Crystal record: LiSbTi2S6 (R3)

The starting structure is that of NiTiO3 (R-3), with Ni replaced by equal parts of Li and Sb and O replaced by S in one ordered arrangement.

Method
VASP relaxed the cell in PBE, with PBE PAW potentials (Li_sv, S, Ti_sv, Sb), a 520 eV cutoff, Gaussian smearing of 0.02 eV. That geometry also served for G0W0@PBE (VASP). A copy was also relaxed with the machine-learned potential SevenNet-l3i5.

Computing times, on virtual CPUs of a shared server
Method | k-points | One run
PBE (VASP) | 5×5×5 | not given
r2SCAN (GPAW) | 5×5×5 | 17 min on 2 CPUs
PBE0 (VASP) | 3×3×3 | not given
G0W0@PBE (VASP) | 2×2×2 | not given
SevenNet-l3i5 | n/a | under 1 s on 1 CPU
One run is the wall time to compute the 10-atom cell from scratch, at fixed geometry with those k-points, plus any analysis of its bands, orbitals and charges, which differs between methods.

The G0W0@PBE k-mesh misses a band edge, which was reached by a step of 0.12 eV along the PBE bands. The formation energy's elemental references include the S8 molecule. A review of the runs doubts the band gap, as the k-points may have missed a band edge, or a crossing of bands.

Properties
Method | Band gap (eV) | Formation energy (eV/atom) | Volume per atom (Å³) | Bulk modulus (GPa)
PBE | 0.54 | −0.981 | 20.31 | n/a
G0W0@PBE | 1.24 | n/a | n/a | n/a
SevenNet-l3i5 | n/a | −0.999 | 20.06 | 50

In PBE the gap is indirect; the valence edge is mainly S p; the conduction edge is mainly Ti d. The hybrid PBE0 in the program VASP disagrees on the band gap, giving 1.71 eV.

Stability
At 0 K, SevenNet-l3i5 finds no imaginary vibration in a supercell of 80 atoms.

Structure
data_LiSbTi2S6
_symmetry_space_group_name_H-M 'R3'
_symmetry_Int_Tables_number 146
_cell_length_a 6.281
_cell_length_b 6.281
_cell_length_c 17.834
_cell_angle_alpha 90
_cell_angle_beta 90
_cell_angle_gamma 120
loop_
_atom_site_label
_atom_site_fract_x
_atom_site_fract_y
_atom_site_fract_z
Li1 0 0 0.6472
S1 0.3456 0.0506 0.0877
S2 0.3214 0.3064 0.244
Ti1 0 0 0.8468
Ti2 0 0 0.158
Sb1 0 0 0.353